Relaxed structures: Be2CdSe3

Films of Be2CdSe3 with (010) faces were cut to different thicknesses. Each has the bulk's composition, and bare surfaces. Indices refer to the conventional cell of the ordered crystal (Fdd2). The in-plane lattice was held at the bulk's, and all atoms relaxed.

Be2CdSe3 (Fdd2), relaxed in PBEsol (VASP):
{"group": "Fdd2", "cell": {"a": 7.762, "b": 23.207, "c": 10.708}, "sites": [["Be", "8a", 0, 0, 0.0004], ["Be", "8a", 0, 0, 0.5017], ["Be", "16b", 0.0007, 0.3354, 0.0025], ["Cd", "16b", 0.0054, 0.3279, 0.5], ["Se", "16b", 0.0032, 0.2362, 0.3606], ["Se", "16b", 0.0273, 0.0757, 0.8783], ["Se", "16b", 0.0287, 0.418, 0.8899]]}

The (010) surface of Be2CdSe3 (Fdd2), 5.8 Å film, relaxed in HSE06 (VASP):
12
Lattice="6.6436 0.0022 0 -2.0647 6.3146 0 0 0 16.9621" pbc="T T F"
Se 2.442 0.949 6.536
Se 4.437 3.7 6.536
Cd -1.927 6.215 6.899
Be 2.462 3.033 6.993
Se 0.97 4.115 8.158
Be 3.182 0.102 8.481
Be 5.472 3.26 8.481
Se 5.325 0.958 8.805
Be -1.892 6.19 9.969
Cd 2.427 3.059 10.063
Se 2.148 0.542 10.426
Se 4.732 4.107 10.426

The (010) surface of Be2CdSe3 (Fdd2), 5.8 Å film, relaxed in PBEsol (VASP):
12
Lattice="6.6126 -0.0001 0 -2.0572 6.2845 0 0 0 16.9621" pbc="T T F"
Se 2.435 0.939 6.526
Se 4.421 3.678 6.526
Be 2.446 3.02 7.003
Cd -1.902 6.172 6.962
Se 0.948 4.106 8.149
Be 3.159 0.107 8.481
Be 5.437 3.249 8.481
Se 5.283 0.964 8.813
Cd 2.433 3.029 10
Be -1.889 6.163 9.959
Se 2.143 0.536 10.436
Se 4.713 4.081 10.436

The (010) surface of Be2CdSe3 (Fdd2), 5.8 Å film, relaxed in r2SCAN (VASP):
12
Lattice="6.6584 0.0049 0 -2.0668 6.3296 0 0 0 16.9621" pbc="T T F"
Se 2.444 0.951 6.527
Se 4.449 3.716 6.527
Cd -1.928 6.229 6.904
Be 2.471 3.04 6.982
Se 0.975 4.124 8.152
Be 3.189 0.104 8.481
Be 5.485 3.271 8.481
Se 5.338 0.962 8.811
Be -1.892 6.203 9.98
Cd 2.435 3.067 10.058
Se 2.153 0.548 10.435
Se 4.74 4.118 10.435

The (010) surface of Be2CdSe3 (Fdd2), 11.6 Å film, relaxed in HSE06 (VASP):
24
Lattice="6.6436 0.0022 0 -2.0647 6.3146 0 0 0 22.7636" pbc="T T F"
Se 2.485 0.915 6.431
Se 4.492 3.665 6.578
Be 2.533 2.961 7.047
Cd -1.846 6.176 6.951
Se 1.035 4.064 8.168
Be 3.261 0.056 8.325
Be 5.537 3.181 8.465
Se 5.344 0.903 8.771
Se 2.072 0.638 10.14
Be 6.604 0.041 10.447
Cd 2.243 3.242 10.37
Se 4.727 4.076 10.404
Be 5.572 3.198 12.316
Cd 3.276 0.085 12.393
Se 5.759 0.919 12.36
Se 1.04 3.796 12.624
Se 4.311 4.06 13.993
Be 6.569 0.024 14.299
Be 2.229 3.213 14.439
Se 2.067 0.906 14.595
Be 1.501 6.119 15.717
Cd -0.814 3.018 15.812
Se 5.525 0.508 16.186
Se 1.453 4.072 16.332

The (010) surface of Be2CdSe3 (Fdd2), 11.6 Å film, relaxed in PBEsol (VASP):
24
Lattice="6.6126 -0.0001 0 -2.0572 6.2845 0 0 0 22.7636" pbc="T T F"
Se 2.477 0.903 6.436
Se 4.48 3.642 6.579
Cd -1.819 6.131 7.023
Be 2.526 2.941 7.087
Se 1.022 4.049 8.189
Be 3.244 0.055 8.336
Be 5.51 3.167 8.474
Se 5.309 0.904 8.791
Se 2.058 0.639 10.147
Cd 2.228 3.23 10.377
Se 4.698 4.059 10.403
Be 6.562 0.039 10.458
Be 5.533 3.182 12.306
Cd 3.257 0.087 12.386
Se 5.726 0.917 12.36
Se 1.03 3.781 12.616
Se 4.28 4.046 13.973
Be 6.539 0.025 14.289
Be 2.216 3.197 14.428
Se 2.051 0.906 14.575
Cd -0.79 2.989 15.741
Be 1.498 6.083 15.677
Se 5.509 0.499 16.184
Se 1.449 4.045 16.328

The (010) surface of Be2CdSe3 (Fdd2), 11.6 Å film, relaxed in r2SCAN (VASP):
24
Lattice="6.6584 0.0049 0 -2.0668 6.3296 0 0 0 22.7636" pbc="T T F"
Se 2.488 0.916 6.414
Se 4.505 3.681 6.559
Be 2.544 2.968 7.028
Cd -1.845 6.19 6.95
Se 1.044 4.07 8.159
Be 3.268 0.056 8.313
Be 5.551 3.191 8.451
Se 5.354 0.907 8.764
Se 2.077 0.644 10.138
Be 6.618 0.043 10.447
Cd 2.247 3.253 10.371
Se 4.735 4.087 10.398
Be 5.584 3.208 12.316
Cd 3.281 0.089 12.393
Se 5.768 0.922 12.365
Se 1.043 3.808 12.626
Se 4.321 4.072 14
Be 6.584 0.027 14.313
Be 2.235 3.221 14.45
Se 2.077 0.906 14.604
Be 1.51 6.133 15.735
Cd -0.812 3.025 15.813
Se 5.539 0.517 16.205
Se 1.454 4.08 16.35

The (010) surface of Be2CdSe3 (Fdd2), 17.4 Å film, relaxed in HSE06 (VASP):
36
Lattice="6.6436 0.0022 0 -2.0647 6.3146 0 0 0 28.565" pbc="T T F"
Se 2.502 0.894 6.417
Se 4.509 3.648 6.568
Cd -1.828 6.158 6.95
Be 2.548 2.943 7.02
Se 1.045 4.048 8.125
Be 3.276 0.037 8.313
Be 5.553 3.162 8.455
Se 5.36 0.884 8.771
Se 2.093 0.612 10.132
Cd 2.272 3.215 10.299
Be 6.625 0.019 10.447
Se 4.745 4.056 10.398
Be 5.597 3.18 12.319
Cd 3.295 0.073 12.404
Se 5.777 0.906 12.372
Se 1.059 3.789 12.53
Se 4.349 4.041 13.995
Be 6.615 0.023 14.283
Be 2.248 3.188 14.283
Se 2.091 0.927 14.57
Se 1.308 4.132 16.035
Be 3.298 0.008 16.246
Se 5.515 0.545 16.193
Cd 5.535 3.163 16.161
Be 6.622 0.014 18.118
Se 2.201 0.545 18.167
Cd 2.23 3.158 18.266
Se 4.648 4.137 18.433
Se 5.406 0.948 19.794
Be 3.301 0.055 20.11
Be 5.563 3.191 20.252
Se 1.057 4.065 20.44
Be 2.575 2.98 21.545
Cd -1.842 6.139 21.615
Se 2.514 0.897 21.997
Se 4.507 3.661 22.148

The (010) surface of Be2CdSe3 (Fdd2), 17.4 Å film, relaxed in PBEsol (VASP):
36
Lattice="6.6126 -0.0001 0 -2.0572 6.2845 0 0 0 28.565" pbc="T T F"
Se 2.495 0.883 6.435
Se 4.499 3.626 6.588
Cd -1.8 6.116 7.037
Be 2.543 2.922 7.075
Se 1.033 4.034 8.158
Be 3.262 0.037 8.337
Be 5.529 3.148 8.483
Se 5.326 0.885 8.807
Se 2.08 0.613 10.152
Cd 2.259 3.203 10.316
Se 4.719 4.038 10.417
Be 6.584 0.018 10.473
Be 5.565 3.163 12.327
Cd 3.277 0.078 12.408
Se 5.746 0.903 12.385
Se 1.054 3.775 12.535
Se 4.327 4.023 13.998
Be 6.587 0.019 14.283
Be 2.242 3.168 14.283
Se 2.078 0.921 14.567
Se 1.295 4.108 16.03
Be 3.281 0.012 16.238
Se 5.485 0.542 16.18
Cd 5.501 3.146 16.157
Be 6.587 0.021 18.092
Se 2.186 0.543 18.148
Cd 2.214 3.141 18.249
Se 4.62 4.117 18.413
Se 5.371 0.947 19.758
Be 3.283 0.051 20.082
Be 5.535 3.173 20.228
Se 1.043 4.048 20.407
Be 2.57 2.959 21.49
Cd -1.817 6.092 21.528
Se 2.509 0.881 21.977
Se 4.493 3.638 22.13

The (010) surface of Be2CdSe3 (Fdd2), 17.4 Å film, relaxed in r2SCAN (VASP):
36
Lattice="6.6584 0.0049 0 -2.0668 6.3296 0 0 0 28.565" pbc="T T F"
Se 2.504 0.895 6.392
Se 4.521 3.664 6.542
Cd -1.826 6.171 6.944
Be 2.558 2.949 6.994
Se 1.053 4.054 8.109
Be 3.284 0.037 8.293
Be 5.567 3.172 8.434
Se 5.37 0.888 8.757
Se 2.098 0.617 10.122
Cd 2.278 3.225 10.291
Be 6.64 0.021 10.439
Se 4.754 4.067 10.386
Be 5.612 3.191 12.314
Cd 3.301 0.078 12.396
Se 5.787 0.909 12.368
Se 1.065 3.804 12.523
Se 4.362 4.052 13.997
Be 6.63 0.026 14.283
Be 2.254 3.198 14.283
Se 2.097 0.929 14.568
Se 1.308 4.139 16.042
Se 5.528 0.552 16.197
Cd 5.544 3.173 16.169
Be 3.305 0.008 16.251
Be 6.637 0.018 18.126
Se 2.206 0.551 18.179
Cd 2.235 3.166 18.274
Se 4.658 4.149 18.443
Se 5.418 0.954 19.808
Be 3.309 0.057 20.131
Be 5.578 3.202 20.272
Se 1.066 4.072 20.456
Be 2.584 2.986 21.571
Cd -1.842 6.15 21.621
Se 2.516 0.898 22.023
Se 4.52 3.676 22.173
